RhIrNiAl (R3m)

This crystal was modelled from RuIrNiAl (R3m; itself made from RuAl by substitution) by replacing Ru by Rh.

How was it computed?
VASP relaxed the cell in PBE, with PBE PAW potentials (Al, Ni, Rh_pv, Ir), a 500 eV cutoff, Gaussian smearing of 0.1 eV. A copy was also relaxed with the machine-learned potential SevenNet-l3i5.

Computing times, on virtual CPUs of a shared server
Method | k-points | One run
PBE (VASP) | 10×10×10 | 1.9 min on 8 CPUs
r2SCAN (VASP) | 10×10×10 | 11 min on 6 CPUs
SevenNet-l3i5 | n/a | under 1 s on 1 CPU
One run is the wall time to compute the 8-atom cell from scratch, at fixed geometry with those k-points, plus any analysis of its bands, orbitals and charges, which differs between methods.

A machine-learned potential finds that this structure, once disturbed, distorts and gains at least 150 meV per atom. The density of states is a broadened average over interpolated bands, and can be 20% or more from the value at the Fermi level itself. The properties listed below are for a state with no moment on Ni.

What does the calculation predict?
Property | PBE | SevenNet-l3i5
Formation energy (eV/atom) | −0.230 | −0.326
Volume per atom (Å³) | 13.55 | 13.47
Density of states at E_F (states/eV per atom) | 1.34 | n/a

It has no band gap in PBE, and the states at the Fermi level are mainly Ir d, Rh d and Ni d.

What is known of its stability?
At 0 K, SevenNet-l3i5 finds it unstable against strain.

Where are the atoms?
The crystal is trigonal (R3m). Its primitive cell in extended XYZ format, in Å:
8
Lattice="-4.2817 0 0 2.1408 -3.708 0 2.1408 1.236 6.8281" pbc="T T T"
Al 0 -2.472 6.786
Al 0 -2.472 1.853
Ni 0 0 2.33
Ni -2.141 -1.236 0.838
Rh 2.141 -1.236 6.227
Rh 0 -2.472 4.309
Ir 0 0 4.95
Ir 2.141 -1.236 3.433